Relaxed structures: Mn3Ge

In Mn3Ge, every Ge atom was replaced by Si, Sn or Pt. Each began in the structure of Mn3Ge, and the atoms and the lattice relaxed within its symmetry.

Mn3Ge (P63/mmc), spin-polarized, relaxed in PBEsol (VASP):
{"group": "P6_3/mmc", "cell": {"a": 5.086, "c": 4.106}, "sites": [["Ge", "2d", "1/3", "2/3", 0.75], ["Mn", "6h", 0.1609, 0.3218, 0.25]]}

Mn3Ge (P63/mmc), spin-polarized, relaxed in LDA (our DFT code):
{"group": "P6_3/mmc", "cell": {"a": 5.017, "c": 4.054}, "sites": [["Ge", "2d", "1/3", "2/3", 0.75], ["Mn", "6h", 0.1613, 0.3226, 0.25]]}

Mn3Si (P63/mmc), spin-polarized, not the ground state, relaxed in LDA (our DFT code) (doubtful):
{"group": "P6_3/mmc", "cell": {"a": 4.875, "c": 4.021}, "sites": [["Mn", "6h", 0.1685, 0.3371, 0.25], ["Si", "2d", "1/3", "2/3", 0.75]]}

Mn3Si (P63/mmc), spin-polarized, not the ground state, relaxed in r2SCAN (our DFT code) (doubtful):
{"group": "P6_3/mmc", "cell": {"a": 5.308, "c": 4.261}, "sites": [["Mn", "6h", 0.1705, 0.341, 0.25], ["Si", "2d", "1/3", "2/3", 0.75]]}

Mn3Pt (P63/mmc), relaxed in PBEsol (VASP):
{"group": "P6_3/mmc", "cell": {"a": 5.151, "c": 4.0}, "sites": [["Mn", "6h", 0.1516, 0.3033, 0.25], ["Pt", "2d", "1/3", "2/3", 0.75]]}

Mn3Pt (P63/mmc), relaxed in r2SCAN (our DFT code):
{"group": "P6_3/mmc", "cell": {"a": 5.178, "c": 4.014}, "sites": [["Mn", "6h", 0.1503, 0.3006, 0.25], ["Pt", "2d", "1/3", "2/3", 0.75]]}

Mn3Si (P63/mmc), held on the lattice of Mn3Ge, spin-polarized, relaxed in PBEsol (VASP):
{"group": "P6_3/mmc", "cell": {"a": 5.086, "c": 4.106}, "sites": [["Mn", "6h", 0.1634, 0.3268, 0.25], ["Si", "2d", "1/3", "2/3", 0.75]]}

Mn3Si (P63/mmc), held on the lattice of Mn3Ge, spin-polarized, relaxed in LDA (our DFT code) (doubtful):
{"group": "P6_3/mmc", "cell": {"a": 5.017, "c": 4.054}, "sites": [["Mn", "6h", 0.1677, 0.3354, 0.25], ["Si", "2d", "1/3", "2/3", 0.75]]}

Mn3Si (P63/mmc), held on the lattice of Mn3Ge, spin-polarized, relaxed in r2SCAN (our DFT code) (doubtful):
{"group": "P6_3/mmc", "cell": {"a": 5.459, "c": 4.387}, "sites": [["Mn", "6h", 0.1707, 0.3413, 0.25], ["Si", "2d", "1/3", "2/3", 0.75]]}
